Trigonal Cu2InScO4 from first principles

Cu2InScO4 was derived from Cu2InGaO4 (P-3m1; itself made from CuGaO2 by substitution) by replacing Ga by Sc, then rearranging the Sc and In atoms into a pattern of space group P-31m.

Method
PBE: plane-wave DFT (Quantum ESPRESSO), gave the structure
HSE06: hybrid DFT (VASP), at the PBE geometry
PBE+U: plane-wave DFT (VASP; U = 5.2 eV on Cu d), at the PBE geometry

Computing times, on virtual CPUs of a shared server
Method | k-points | One run
PBE (Quantum ESPRESSO) | 4×4×2 | 4.5 min on 8 CPUs
PBE+U (VASP) | 4×4×2 | not given
HSE06 (VASP) | 3×3×1 | not given
One run is the wall time to compute the 24-atom cell from scratch, at fixed geometry with those k-points, plus any analysis of its bands, orbitals and charges, which differs between methods.

Structure
The crystal is trigonal, P-31m (No. 162), with a = 5.713 Å, c = 11.559 Å. Its sites are O 6k (0, 0.3419, 0.4110), 6k (0, 0.3253, 0.0918); Cu 6k (0, 0.3351, 0.2517); Sc 2d (1/3, 2/3, 1/2), 1a (0, 0, 0); In 1b (0, 0, 1/2), 2c (1/3, 2/3, 0). Sc has 6 O at 2.14 Å; In has 6 O at 2.20 to 2.21 Å.

Stability
At 0 K, the machine-learned potential MACE-MPA-0+D3(BJ) finds no imaginary vibration at the zone centre. In PBE another ordering, of space group P-3m1, lies 17 meV/atom lower.

Properties
Property | Method and value
Band gap (eV) | PBE gives 1.21, HSE06 gives 2.53, PBE+U gives 1.51
Formation energy (eV/atom) | PBE gives −1.730
Volume per atom (Å³) | PBE gives 13.61
Harmonic-mean electron mass (m_e) | PBE+U gives 0.554
Harmonic-mean hole mass (m_e) | PBE+U gives 1.94

In PBE the gap is nearly direct in this ordered cell; the valence edge is mainly Cu d. Local-orbital PBEsol in the program CP2K disagrees on the harmonic-mean hole mass, giving 2.94 m_e.